Relaxed structures: Hf3ZrO8

The Hf and Zr atoms of Hf3ZrO8 were arranged in different patterns on the sites that they share. All patterns used one cell of 24 atoms with 8 of these sites, and the atoms and the lattice relaxed.

Hf3ZrO8 (P1), P1 order with 50% unlike pairs, relaxed in PBEsol (VASP):
24
Lattice="-0.0006 4.407 -5.019 -5.1649 0.8501 5.0189 5.1793 0.8502 5.0187" pbc="T T T"
Zr -0.22 3.543 -3.631
O -1.334 4.78 -2.238
O 0.845 4.361 -0.374
O -0.841 0.911 0.351
O -1.758 3.528 0.357
O 3.414 3.528 0.357
Hf -2.361 1.769 1.391
Hf 2.811 1.769 1.391
Zr -0.213 4.393 1.387
O 1.352 0.487 2.248
O -3.904 3.103 2.255
O 1.268 3.103 2.255
O -1.248 2.988 2.779
O 3.924 2.988 2.778
O -1.326 5.63 2.781
Hf 0.233 1.707 3.627
Hf -2.793 4.332 3.622
Hf 2.379 4.332 3.622
O 0.852 5.211 4.644
O -3.425 2.584 4.669
O 1.747 2.584 4.669
O -0.834 1.761 5.37
O 1.359 1.337 7.267
Hf 0.24 2.557 8.646

Hf3ZrO8 (P-1), P-1 order with 46% unlike pairs, relaxed in PBEsol (VASP):
{"group": "P-1", "cell": {"a": 6.68, "b": 7.252, "c": 7.262, "alpha": 90.9, "beta": 116.24, "gamma": 116.27}, "sites": [["Hf", "2i", 0.2071, 0.2365, 0.1933], ["Hf", "2i", 0.2084, 0.7359, 0.6944], ["Hf", "2i", 0.2925, 0.8067, 0.2636], ["O", "2i", 0.0175, 0.1118, 0.8551], ["O", "2i", 0.0215, 0.6122, 0.3556], ["O", "2i", 0.1574, 0.2831, 0.4442], ["O", "2i", 0.1607, 0.7844, 0.947], ["O", "2i", 0.3385, 0.5529, 0.2158], ["O", "2i", 0.3414, 0.052, 0.7148], ["O", "2i", 0.4798, 0.146, 0.3883], ["O", "2i", 0.4812, 0.6471, 0.8858], ["Zr", "2i", 0.2907, 0.3049, 0.7616]]}

Hf3ZrO8 (P-1), P-1 order with 41% unlike pairs, relaxed in PBEsol (VASP):
{"group": "P-1", "cell": {"a": 6.679, "b": 7.252, "c": 7.262, "alpha": 90.9, "beta": 116.24, "gamma": 116.27}, "sites": [["Hf", "2i", 0.207, 0.9858, 0.9434], ["Hf", "2i", 0.2084, 0.4866, 0.4443], ["Hf", "2i", 0.2917, 0.0554, 0.5126], ["O", "2i", 0.0193, 0.8628, 0.6042], ["O", "2i", 0.0197, 0.3612, 0.1066], ["O", "2i", 0.1589, 0.0331, 0.1962], ["O", "2i", 0.1591, 0.5343, 0.695], ["O", "2i", 0.3397, 0.3019, 0.9659], ["O", "2i", 0.3402, 0.8031, 0.4649], ["O", "2i", 0.4785, 0.3943, 0.6348], ["O", "2i", 0.4824, 0.8989, 0.1392], ["Zr", "2i", 0.2915, 0.5562, 0.0126]]}

Hf3ZrO8 (P1), P1 order with 41% unlike pairs, relaxed in PBEsol (VASP):
24
Lattice="-0.006 4.4077 -5.0197 -5.1637 0.852 5.0271 5.1783 0.8495 5.0126" pbc="T T T"
Hf -0.221 3.545 -3.628
O -1.326 4.76 -2.237
O 0.851 4.37 -0.367
O -1.751 3.531 0.348
O -0.826 0.895 0.36
O 3.424 3.532 0.356
Zr -2.364 1.76 1.392
Hf 2.81 1.772 1.386
Zr -0.221 4.396 1.388
O 1.34 0.48 2.236
O 1.263 3.101 2.245
O -3.927 3.12 2.263
O -1.248 2.996 2.789
O 3.924 2.991 2.769
O -1.338 5.636 2.782
Hf 0.226 1.701 3.62
Hf -2.798 4.336 3.632
Hf 2.367 4.331 3.62
O 1.745 2.582 4.65
O -3.423 2.588 4.67
O 0.85 5.207 4.662
O -0.835 1.761 5.369
O 1.346 1.332 7.284
Hf 0.236 2.558 8.65
